Relaxed structures: Sr2SnS4

Biaxial strain was applied to Sr2SnS4 in the (010) plane. Positive strain is tensile. The atoms and the rest of the lattice relaxed, so that the only stress is the imposed one.

Sr2SnS4 (Ama2), -2.4% biaxial strain in the (010) plane, relaxed in PBEsol (VASP):
{"group": "Ama2", "cell": {"a": 9.708, "b": 10.467, "c": 7.036}, "sites": [["S", "4b", 0.25, 0.0708, 0.0204], ["S", "4b", 0.25, 0.4409, 0.9424], ["S", "8c", 0.0494, 0.2737, 0.3761], ["Sn", "4b", 0.25, 0.2773, 0.1784], ["Sr", "4a", 0, 0, 0.2102], ["Sr", "4b", 0.25, 0.1923, 0.6669]]}

Sr2SnS4 (Ama2), -1.2% biaxial strain in the (010) plane, relaxed in PBEsol (VASP):
{"group": "Ama2", "cell": {"a": 9.827, "b": 10.352, "c": 7.122}, "sites": [["S", "4b", 0.25, 0.0694, 0.0211], ["S", "4b", 0.25, 0.4402, 0.9417], ["S", "8c", 0.0514, 0.2734, 0.3756], ["Sn", "4b", 0.25, 0.2773, 0.1797], ["Sr", "4a", 0, 0, 0.2093], ["Sr", "4b", 0.25, 0.1919, 0.6676]]}

Sr2SnS4 (Ama2), +1.2% biaxial strain in the (010) plane, relaxed in PBEsol (VASP):
{"group": "Ama2", "cell": {"a": 10.066, "b": 10.149, "c": 7.295}, "sites": [["S", "4b", 0.25, 0.0662, 0.0227], ["S", "4b", 0.25, 0.4383, 0.9415], ["S", "8c", 0.0556, 0.2726, 0.3745], ["Sn", "4b", 0.25, 0.2767, 0.1818], ["Sr", "4a", 0, 0, 0.2071], ["Sr", "4b", 0.25, 0.1906, 0.6686]]}

Sr2SnS4 (Ama2), +2.4% biaxial strain in the (010) plane, relaxed in PBEsol (VASP):
{"group": "Ama2", "cell": {"a": 10.185, "b": 10.057, "c": 7.382}, "sites": [["S", "4b", 0.25, 0.0644, 0.0237], ["S", "4b", 0.25, 0.4372, 0.9419], ["S", "8c", 0.0578, 0.2722, 0.374], ["Sn", "4b", 0.25, 0.2761, 0.1828], ["Sr", "4a", 0, 0, 0.2055], ["Sr", "4b", 0.25, 0.1898, 0.6688]]}

Sr2SnS4 (Ama2), +2.4% biaxial strain in the (010) plane, other dimensions held, relaxed in PBEsol (VASP):
{"group": "Ama2", "cell": {"a": 10.185, "b": 10.247, "c": 7.382}, "sites": [["S", "4b", 0.25, 0.0659, 0.0236], ["S", "4b", 0.25, 0.4353, 0.9428], ["S", "8c", 0.0585, 0.2695, 0.3737], ["Sn", "4b", 0.25, 0.2745, 0.1812], ["Sr", "4a", 0, 0, 0.2076], ["Sr", "4b", 0.25, 0.188, 0.6681]]}
